Computed properties of Ta6CuC3S6 (C2/m)

Ta6CuC3S6 was modelled from Ta6CoC3S6 (C2/m) by replacing Co by Cu.

VASP relaxed the cell in PBEsol, with PBE PAW potentials (C, S, Cu, Ta_pv), a 520 eV cutoff, Gaussian smearing of 0.1 eV. That geometry also served for the hybrid HSE06 (VASP). A copy was also relaxed with the machine-learned potential MACE-MPA-0.

Computing times, on virtual CPUs of a shared AMD EPYC server
Method | k-points | One run
PBEsol (VASP) | 7×7×4 | not given
r2SCAN (Quantum ESPRESSO) | 7×7×4 | 36 min on 16 CPUs
MS0 (VASP) | 7×7×4 | not given
HSE06 (VASP) | 6×6×4 | not given
MACE-MPA-0 | n/a | under 1 s on 1 CPU
One run is the wall time to compute the 16-atom cell from scratch, at fixed geometry with those k-points, plus any analysis of its bands, orbitals and charges, which differs between methods. HSE06 (VASP) takes its exact exchange from every second k-point along each axis.

The formation energy's elemental references include diamond-cubic C and the S8 molecule. HSE06 tends to make a metal's bands too wide and its moments too large, so a GGA is often nearer to measurement. The density of states is a broadened average over interpolated bands, and can be 20% or more from the value at the Fermi level itself.

Formation energy (eV/atom): PBEsol gives −0.930, MACE-MPA-0 gives −0.877
Volume per atom (Å³): PBEsol gives 14.89, MACE-MPA-0 gives 15.39
Bulk modulus (GPa): MACE-MPA-0 gives 94
Density of states within 0.4 eV of E_F (states/eV per atom): PBEsol gives 0.27, HSE06 gives 0.19

It has no band gap in PBEsol, and the states at the Fermi level are mainly Ta d and S p. It has none in HSE06 either.

At 0 K, MACE-MPA-0 finds it unstable, with imaginary vibration at the zone centre (down to 52i cm⁻¹).

Monoclinic, C2/m (No. 12), with a = 5.666 Å, b = 9.815 Å, c = 8.775 Å, β = 102.4°
C 2d (0, 1/2, 1/2), 4h (0, 0.168, 1/2)
S 4i (0.721, 0, 0.174), 8j (0.227, 0.168, 0.174)
Cu 2a (0, 0, 0)
Ta 4i (0.122, 0, 0.366), 8j (0.122, 0.333, 0.365)